Relaxed structures: V3Ga

In V3Ga, every Ga atom was replaced by In, Sb, Pt or Au. Each began in the structure of V3Ga, and the atoms and the lattice relaxed within its symmetry.

V3Ga (Pm-3n), relaxed in vdW-DF3-opt1 (Quantum ESPRESSO):
{"group": "Pm-3n", "cell": {"a": 4.725}, "sites": [["Ga", "2a", 0, 0, 0], ["V", "6c", 0, 0.5, 0.25]]}

V3In (Pm-3n), unstable to distortion according to a learned potential, relaxed in vdW-DF3-opt1 (Quantum ESPRESSO):
{"group": "Pm-3n", "cell": {"a": 4.908}, "sites": [["In", "2a", 0, 0, 0], ["V", "6c", 0, 0.5, 0.25]]}

V3In (Pm-3n), unstable to distortion according to a learned potential, relaxed in HSE06 (our DFT code):
{"group": "Pm-3n", "cell": {"a": 4.92}, "sites": [["In", "2a", 0, 0, 0], ["V", "6c", 0, 0.5, 0.25]]}

V3Au (Pm-3n), held on the lattice of V3Ga, spin-polarized, relaxed in r2SCAN (our DFT code):
{"group": "Pm-3n", "cell": {"a": 4.754}, "sites": [["Au", "2a", 0, 0, 0], ["V", "6c", 0, 0.5, 0.25]]}

V3Au (Pm-3n), held on the lattice of V3Ga, spin-polarized, relaxed in PBEsol (our DFT code):
{"group": "Pm-3n", "cell": {"a": 4.722}, "sites": [["Au", "2a", 0, 0, 0], ["V", "6c", 0, 0.5, 0.25]]}

V3Au (Pm-3n), held on the lattice of V3Ga, spin-polarized, relaxed in HSE06 (our DFT code) (doubtful):
{"group": "Pm-3n", "cell": {"a": 4.736}, "sites": [["Au", "2a", 0, 0, 0], ["V", "6c", 0, 0.5, 0.25]]}
